Relaxed structures: LaLuO3

In LaLuO3, one Lu atom in 6 was replaced by Ca or Sc. All runs used one cell of 30 atoms, in which the atoms and the lattice relaxed.

Ca substituting for Lu in LaLuO3 (P3m1), 1 in 6, spin-polarized, relaxed in PBE (VASP):
{"group": "P31m", "cell": {"a": 6.56, "c": 12.007}, "sites": [["Ca", "1a", 0, 0, 0.6319], ["La", "3c", 0, 0.3327, 0.8875], ["La", "3c", 0, 0.334, 0.3867], ["Lu", "1a", 0, 0, 0.1349], ["Lu", "2b", "1/3", "2/3", 0.1334], ["Lu", "2b", "1/3", "2/3", 0.637], ["O", "1a", 0, 0, 0.3126], ["O", "1a", 0, 0, 0.8231], ["O", "2b", "1/3", "2/3", 0.311], ["O", "2b", "1/3", "2/3", 0.8171], ["O", "3c", 0, 0.3323, 0.1625], ["O", "3c", 0, 0.3508, 0.6661], ["O", "3c", 0, 0.6592, 0.4939], ["O", "3c", 0, 0.6629, 0.0034]]}

Sc substituting for Lu in LaLuO3 (P3m1), 1 in 6, relaxed in PBE (VASP):
{"group": "P31m", "cell": {"a": 6.505, "c": 11.996}, "sites": [["La", "3c", 0, 0.6651, 0.1122], ["La", "3c", 0, 0.6675, 0.6103], ["Lu", "1a", 0, 0, 0.8649], ["Lu", "2b", "1/3", "2/3", 0.3683], ["Lu", "2b", "1/3", "2/3", 0.8646], ["O", "1a", 0, 0, 0.1848], ["O", "1a", 0, 0, 0.6861], ["O", "2b", "1/3", "2/3", 0.1895], ["O", "2b", "1/3", "2/3", 0.6866], ["O", "3c", 0, 0.3342, 0.0009], ["O", "3c", 0, 0.3498, 0.4988], ["O", "3c", 0, 0.6671, 0.8377], ["O", "3c", 0, 0.6794, 0.3378], ["Sc", "1a", 0, 0, 0.353]]}
